Crystal record: La6PAs5 (C2/m)

The starting structure is a calculated one from the Alexandria database (agm006126444).

How was it computed?
The geometry is from r2SCAN (VASP, 450 eV cutoff) under symmetry constraints. Values from PBEsol (VASP), the machine-learned potential PET-MAD-S 1.6 and BEEF-vdW (VASP) follow a separate relaxation.

Computing times, on virtual CPUs of a shared Intel Xeon server
Method | k-points | One run
r2SCAN (VASP) | 5×5×4 | 3.1 min on 12 CPUs
PBEsol (VASP) | 5×5×4 | 3 min on 6 CPUs
BEEF-vdW (VASP) | 5×5×4 | 6.2 min on 8 CPUs
HSE06 (VASP) | 6×6×4 | 45 min on 16 CPUs
PET-MAD-S 1.6 | n/a | under 1 s on 1 CPU
One run is the wall time to compute the 12-atom cell from scratch, at fixed geometry with those k-points, plus any analysis of its bands, orbitals and charges, which differs between methods. HSE06 (VASP) takes its exact exchange from every second k-point along each axis.

The formation energy's elemental references include orthorhombic P. BEEF-vdW is a GGA with nonlocal correlation for dispersion forces, fitted with surface chemistry in mind. BEEF-vdW typically makes a semiconductor's gap 0.9 eV too narrow. The density of states is a broadened average over interpolated bands, and can be 20% or more from the value at the Fermi level itself.

Where are the atoms?
The crystal is monoclinic, C2/m (No. 12), with a = 7.564 Å, b = 13.099 Å, c = 7.563 Å, β = 109.5°. Its sites are P 2d (0, 1/2, 1/2); As 2a (0, 0, 0), 4g (0, 0.3327, 0), 4h (0, 0.1666, 1/2); La 4i (0.747, 0, 0.252), 8j (0.252, 0.1650, 0.252).

What does the calculation predict?
Property | Method and value
Band gap (eV) | r2SCAN gives 0.07, PBEsol gives 0.00, BEEF-vdW gives 0.00
Formation energy (eV/atom) | r2SCAN gives −1.853, PBEsol gives −1.542, PET-MAD-S 1.6 gives −1.830
Volume per atom (Å³) | r2SCAN gives 29.43, PBEsol gives 28.20, PET-MAD-S 1.6 gives 28.78, BEEF-vdW gives 29.69
Bulk modulus (GPa) | PET-MAD-S 1.6 gives 61
Density of states within 0.4 eV of E_F (states/eV per atom) | PBEsol gives 0.18, BEEF-vdW gives 0.14

What is known of its stability?
At 0 K, PET-MAD-S 1.6 finds no imaginary vibration at the zone centre.